Relaxed structures: NaAsS2

In NaAsS2, a fraction x of the As atoms was replaced by P. Every composition used one cell of 8 atoms with 2 of these sites, and the atoms and the lattice relaxed.

NaAsS2 (Cc), relaxed in LDA (our DFT code):
{"group": "Cc", "cell": {"a": 12.293, "b": 5.531, "c": 5.467, "beta": 113.93}, "sites": [["As", "4a", 0.2163, 0.2839, 0.6746], ["Na", "4a", 0.4997, 0.2614, 0.4973], ["S", "4a", 0.0229, 0.2621, 0.5191], ["S", "4a", 0.2519, 0.3065, 0.2832]]}

Na2AsPS4 (P1), relaxed in PBEsol (VASP):
8
Lattice="6.2953 -2.9475 0.0183 6.1967 2.7308 -0.0274 -2.1488 -0.0053 5.0903" pbc="T T T"
S 6.491 1.182 0.07
As 8.538 1.091 0.832
S 8.736 -1.137 1.572
Na 5.145 1.364 2.503
S 5.535 -1.461 2.676
P 7.474 -1.283 3.354
S 7.684 0.806 3.965
Na 4.143 -1.661 5.08

Na2AsPS4 (P1), relaxed in LDA (our DFT code):
8
Lattice="6.1671 -2.8805 -0.0255 6.0642 2.6547 -0.0613 -2.136 0.0048 4.9928" pbc="T T T"
S 6.325 1.153 0.018
As 8.362 1.08 0.78
S 8.564 -1.155 1.467
Na 5.016 1.308 2.412
S 5.382 -1.451 2.581
P 7.314 -1.265 3.262
S 7.513 0.837 3.814
Na 4.023 -1.612 4.945

NaPS2 (Cc), relaxed in PBEsol (VASP):
{"group": "Cc", "cell": {"a": 12.429, "b": 5.687, "c": 5.473, "beta": 112.53}, "sites": [["Na", "4a", 0.0003, 0.2291, 0.9948], ["P", "4a", 0.2092, 0.298, 0.6552], ["S", "4a", 0.0307, 0.2726, 0.5217], ["S", "4a", 0.2506, 0.3394, 0.3024]]}
